Pb2Si3 (Cm)

This crystal was built from Sn2Si3 (Cm; itself made from Si by substitution) by replacing Sn by Pb.

The geometry is from PBEsol (420 eV cutoff) under symmetry constraints. Values from the machine-learned potential PET-MAD-S 1.6 follow a separate relaxation.

Computing times, on virtual CPUs of a shared Intel Xeon (Granite Rapids) server
Method | k-points | One run
PBEsol | 8×6×8 | 3.6 min on 2 CPUs
r2SCAN | 8×6×8 | 3.1 min on 2 CPUs
PET-MAD-S 1.6 | n/a | under 1 s on 1 CPU
One run is the wall time to compute the 10-atom cell from scratch, at fixed geometry with those k-points, plus any analysis of its bands, orbitals and charges, which differs between methods.

The density of states is a broadened average over interpolated bands, and can be 20% or more from the value at the Fermi level itself. The orbitals' densities at the program's own Fermi level add up to more than the PBEsol density of states. Two such values in three are over 10% too low, and some by half.

Method | Formation energy (eV/atom) | Volume per atom (Å³) | Bulk modulus (GPa) | Density of states at E_F (states/eV per atom)
PBEsol | 0.368 | 27.14 | n/a | 0.08
PET-MAD-S 1.6 | 0.352 | 27.79 | 56 | n/a

It has no band gap in PBEsol, and the states at the Fermi level are mainly Si p and Pb p.

At 0 K, PET-MAD-S 1.6 finds no imaginary vibration in a supercell of 80 atoms. In PBEsol it is unstable against its elements.

data_Pb2Si3
_symmetry_space_group_name_H-M 'Cm'
_symmetry_Int_Tables_number 8
_cell_length_a 21.993
_cell_length_b 4.241
_cell_length_c 6.043
_cell_angle_alpha 90
_cell_angle_beta 105.62
_cell_angle_gamma 90
loop_
_atom_site_label
_atom_site_fract_x
_atom_site_fract_y
_atom_site_fract_z
Si1 0.3072 0 0.5779
Si2 0.4943 0 0.7081
Si3 0.4051 0 0.854
Si4 0.0937 0 0.3725
Si5 0.0047 0 0.5157
Si6 0.6947 0 0.9711
Pb1 0.201 0 0.7151
Pb2 0.911 0 0.1245
Pb3 0.8 0 0.3091
Pb4 0.5884 0 0.102